Relaxed structures: CdHgSe2

In CdHgSe2, one Se atom in 18 (next to 3 Cd and 1 Hg) was replaced by S or Sb. All runs used one cell of 36 atoms, in which the atoms and the lattice relaxed.

S substituting for Se (next to 3 Cd and 1 Hg) in CdHgSe2 (P3m1), 1 in 18, relaxed in PBE (VASP):
{"group": "R3m", "cell": {"a": 13.204, "c": 21.572}, "sites": [["Cd", "9b", 0.2149, 0.1074, 0.7198], ["Cd", "9b", 0.2219, 0.4438, 0.7215], ["Cd", "9b", 0.2221, 0.111, 0.3891], ["Hg", "3a", 0, 0, 0.2227], ["Hg", "3a", 0, 0, 0.5592], ["Hg", "3a", 0, 0, 0.8899], ["Hg", "18c", 0.0011, 0.3342, 0.5557], ["S", "3a", 0, 0, 0.6812], ["Se", "3a", 0, 0, 0.0152], ["Se", "3a", 0, 0, 0.3484], ["Se", "9b", 0.221, 0.1105, 0.8452], ["Se", "9b", 0.2212, 0.1106, 0.5143], ["Se", "9b", 0.2222, 0.4444, 0.8465], ["Se", "18c", 0.0013, 0.3341, 0.3482]]}

Sb substituting for Se (next to 3 Cd and 1 Hg) in CdHgSe2 (P3m1), 1 in 18, relaxed in PBE (VASP):
{"group": "R3m", "cell": {"a": 13.253, "c": 21.779}, "sites": [["Cd", "9b", 0.2163, 0.4325, 0.5595], ["Cd", "9b", 0.2218, 0.1109, 0.2208], ["Cd", "9b", 0.2219, 0.1109, 0.5535], ["Hg", "3a", 0, 0, 0.0543], ["Hg", "3a", 0, 0, 0.3874], ["Hg", "3a", 0, 0, 0.7316], ["Hg", "18c", 0.0002, 0.3382, 0.0549], ["Sb", "3a", 0, 0, 0.8553], ["Se", "3a", 0, 0, 0.1802], ["Se", "3a", 0, 0, 0.5126], ["Se", "9b", 0.2192, 0.1096, 0.677], ["Se", "9b", 0.2204, 0.4407, 0.683], ["Se", "9b", 0.2221, 0.4443, 0.0121], ["Se", "18c", 0.0012, 0.3334, 0.1802]]}
